Crystal record: Sr2PdCdO4 (P4/mmm)

Sr2PdCdO4 was built from Ba2PdHgO4 (P4/mmm; itself made from HgBa2CuO4 by substitution) by replacing Ba by Sr, then replacing Hg by Cd.

Method
Structure relaxed by PBEsol in the program VASP. Also run on that structure: r2SCAN (VASP). Relaxed separately: the machine-learned potential SevenNet-0.

Computing times, on virtual CPUs of a shared server
Method | k-points | One run
PBEsol (VASP) | 10×10×4 | 2.1 min on 2 CPUs
r2SCAN (VASP) | 10×10×4 | 7 min on 2 CPUs
SevenNet-0 | n/a | under 1 s on 1 CPU
One run is the wall time to compute the 8-atom cell from scratch, at fixed geometry with those k-points, plus any analysis of its bands, orbitals and charges, which differs between methods.

A machine-learned potential finds that this structure, once disturbed, distorts and gains at least 77 meV per atom. The density of states is a broadened average over interpolated bands, and can be 20% or more from the value at the Fermi level itself. The orbitals' densities at the program's own Fermi level add up to more than the PBEsol density of states. Two such values in three are over 10% too low, and some by half.

Structure
The crystal is tetragonal (P4/mmm). Its primitive cell in POSCAR format:
Sr2PdCdO4
1.0
3.8853 0 0
0 3.8853 0
0 0 9.3544
O Pd Sr Cd
4 1 2 1
Direct
0 0 0.7863
0 0 0.2137
0 0.5 0.5
0.5 0 0.5
0 0 0.5
0.5 0.5 0.6877
0.5 0.5 0.3123
0 0 0

Properties
Formation energy (eV/atom): PBEsol gives −1.600, SevenNet-0 gives −1.571
Volume per atom (Å³): PBEsol gives 17.65, SevenNet-0 gives 18.58
Density of states at E_F (states/eV per atom): PBEsol gives 0.23, r2SCAN gives 0.16

It has no band gap in PBEsol, and the states at the Fermi level are mainly Pd d and O p.

Stability
At 0 K, SevenNet-0 finds it unstable, with imaginary vibration at the zone centre (down to 93i cm⁻¹).